Orthorhombic Cu4MnNiGe2S8 from first principles

This crystal was modelled from Cu2MnGeS4 (I-42m) by replacing 50% of the Mn by Ni in an ordered pattern.

Method
PBEsol: plane-wave DFT (VASP), gave the structure
MACE-MPA-0: machine-learned potential, relaxed for itself
r2SCAN: meta-GGA DFT (GPAW), at the PBEsol geometry

Computing times, on virtual CPUs of a shared Intel Xeon server
Method | k-points | One run
PBEsol (VASP) | 5×5×4 | not given
r2SCAN (GPAW) | 5×5×4 | 14 min on 8 CPUs
HSE06 (VASP) | 3×3×2 | not given
MACE-MPA-0 | n/a | under 1 s on 1 CPU
PBEsol+DMFT (w2dynamics) | 6×6×4 | not given
One run is the wall time to compute the 16-atom cell from scratch, at fixed geometry with those k-points, plus any analysis of its bands, orbitals and charges, which differs between methods. DMFT's k-points and times are for primitive cells, which can have fewer atoms, and one run covers its bands and all the iterations of its loop.

The formation energy's elemental references include antiferromagnetic fcc Mn and the S8 molecule. Bulk Cu4MnNiGe2S8 was computed with parallel spins. At its relaxed geometry under PBEsol, one antiparallel start ends within 15 meV per magnetic atom, so the true order is left open.

Structure
The crystal is orthorhombic (Amm2). Its primitive cell in fractional coordinates:
a, b, c = 6.348, 6.348, 7.437 Å; α, β, γ = 90°, 90°, 108.21°
S 0.6298 0.3702 0.2421
S 0.1228 0.8772 0.7604
S 0.1218 0.3655 0
S 0.6261 0.8883 0.5
S 0.6298 0.3702 0.7579
S 0.1228 0.8772 0.2396
S 0.6345 0.8782 0
S 0.1117 0.3739 0.5
Ni 0.999 0.001 0
Mn 0.4992 0.5008 0.5
Cu 0.006 0.5053 0.2448
Cu 0.4947 0.994 0.7552
Cu 0.006 0.5053 0.7552
Cu 0.4947 0.994 0.2448
Ge 0.4967 0.5033 0
Ge 0.0046 0.9954 0.5

Stability
At 0 K, MACE-MPA-0 finds no imaginary vibration in a supercell of 64 atoms.

Properties
Property | Method and value
Formation energy (eV/atom) | PBEsol gives −0.386, MACE-MPA-0 gives −0.375
Spin moment per atom (μB) | PBEsol gives 0.34, r2SCAN gives 0.39
Volume per atom (Å³) | PBEsol gives 17.79, MACE-MPA-0 gives 18.63
Bulk modulus (GPa) | MACE-MPA-0 gives 73

It has no band gap in PBEsol, and the states at the Fermi level are mainly Ni d, S p and Cu d. Dynamical mean-field theory (PBEsol+DMFT in w2dynamics; U = 6 eV and J = 0.76 eV on Mn d; U = 8.5 eV and J = 0.93 eV on Ni d; a static U of 3 eV on S p) describes the paramagnet at 600 K. Such results depend on U and J, and some true Mott insulators stay metals. The paramagnet is a metal whose carriers scatter off the localised d electrons of Mn, so no mass enhancement is given. It has unscreened d moments of up to 4.3 μB.